Relaxed structures: Ti2P2As3I3

In Ti2P2As3I3, every I atom was replaced by Cl or Br. Each began in the structure of Ti2P2As3I3, and the atoms and the lattice relaxed within its symmetry.

Ti2P2As3Br3 (Cm), unstable to distortion according to a learned potential, relaxed in PBE+D3(BJ) (VASP):
{"group": "Cm", "cell": {"a": 6.667, "b": 10.87, "c": 6.277, "beta": 105.89}, "sites": [["As", "2a", 0.3616, 0, 0.6495], ["As", "4b", 0.2077, 0.1831, 0.2942], ["Br", "2a", 0.1996, 0.5, 0.2745], ["Br", "4b", 0.2166, 0.3121, 0.7904], ["P", "2a", 0.0639, 0, 0.7523], ["P", "2a", 0.1639, 0, 0.1057], ["Ti", "4b", 0.4312, 0.1421, 0.0243]]}

Ti2P2As3Br3 (Cm), held on the lattice of Ti2P2As3I3, relaxed in PBE+D3(BJ) (VASP):
{"group": "Cm", "cell": {"a": 6.901, "b": 11.102, "c": 6.644, "beta": 107.29}, "sites": [["As", "2a", 0.3563, 0, 0.6748], ["As", "4b", 0.213, 0.182, 0.2774], ["Br", "2a", 0.1977, 0.5, 0.2591], ["Br", "4b", 0.2105, 0.3105, 0.798], ["P", "2a", 0.0675, 0, 0.763], ["P", "2a", 0.176, 0, 0.1046], ["Ti", "4b", 0.4278, 0.1427, 0.0239]]}
